TiCd2Sn (P4/mmm)

This crystal was modelled from TiAu2Sn (P4/mmm) by replacing Au by Cd.

The geometry is from r2SCAN (our DFT code, 500 eV cutoff) under symmetry constraints. Values from the hybrid HSE06 (our DFT code) follow a separate relaxation.

Computing times, on virtual CPUs of a shared AMD EPYC server
Method | k-points | One run
r2SCAN (our DFT code) | 9×9×9 | 29 s on 1 CPU
r2SCAN-L (VASP) | 9×9×9 | not given
LAK (VASP) | 9×9×9 | not given
HSE06 (our DFT code) | 7×7×7 | 48 s on 2 CPUs
PBEsol+DMFT (w2dynamics) | 12×12×12 | not given
One run is the wall time to compute the 4-atom cell from scratch, at fixed geometry with those k-points, plus any analysis of its bands, orbitals and charges, which differs between methods. DMFT's k-points and times are for primitive cells, which can have fewer atoms, and one run covers its bands and all the iterations of its loop.

The plasma energy is the unscreened one, from the bands' slopes on the Fermi surface, which was sampled on a fine grid of its own, and not on the k-mesh. It is not the plasmon's energy, which is shifted by transitions between bands. Among metals that have been measured, Drude fits to optical data mostly come within 10% of such values for simple and noble metals. They are up to about 40% lower for transition metals and their compounds, and lower still for strongly correlated ones. The mean over directions is a root mean square. The resistivity is only the part that phonons cause in a perfect, ordered crystal, by the Boltzmann equation with harmonic phonons and no thermal expansion. In tests, half of 74 compounds measured 1.1 to 2 times r2SCAN's value, or 1.2 to 2.1 times PBEsol's, in part from their defects. A quarter measured more, carbides often several times as much, and a few about a third less than was computed. The mean over directions is the inverse of the mean conductivity, and is near a polycrystal's value. HSE06 tends to make a metal's bands too wide and its moments too large, so a GGA is often nearer to measurement.

The crystal is tetragonal (P4/mmm). Its primitive cell in extended XYZ format, in Å:
4
Lattice="4.2085 0 0 0 4.2085 0 0 0 4.5223" pbc="T T T"
Ti 0 0 0
Sn 2.104 2.104 0
Cd 0 2.104 2.261
Cd 2.104 0 2.261

At 0 K, r2SCAN finds no imaginary vibration in a supercell of 108 atoms.

Formation energy (eV/atom): r2SCAN gives −0.069, HSE06 gives −0.057
Volume per atom (Å³): r2SCAN gives 20.02, HSE06 gives 20.02
Resistivity from phonons at 300 K (mean over directions), in μΩ cm: r2SCAN gives 15.1
Drude plasma energy (mean over directions), in eV: r2SCAN gives 4.28

It has no band gap in r2SCAN, and the states at the Fermi level are mainly Ti d. It has none in HSE06 either. Dynamical mean-field theory (PBEsol+DMFT in w2dynamics; U = 3.7 eV and J = 0.57 eV on Ti d) describes the paramagnet at 600 K. Such results depend on U and J. The paramagnet is a Fermi liquid. It has a mass enhancement of 1.3 and no large unscreened d moment.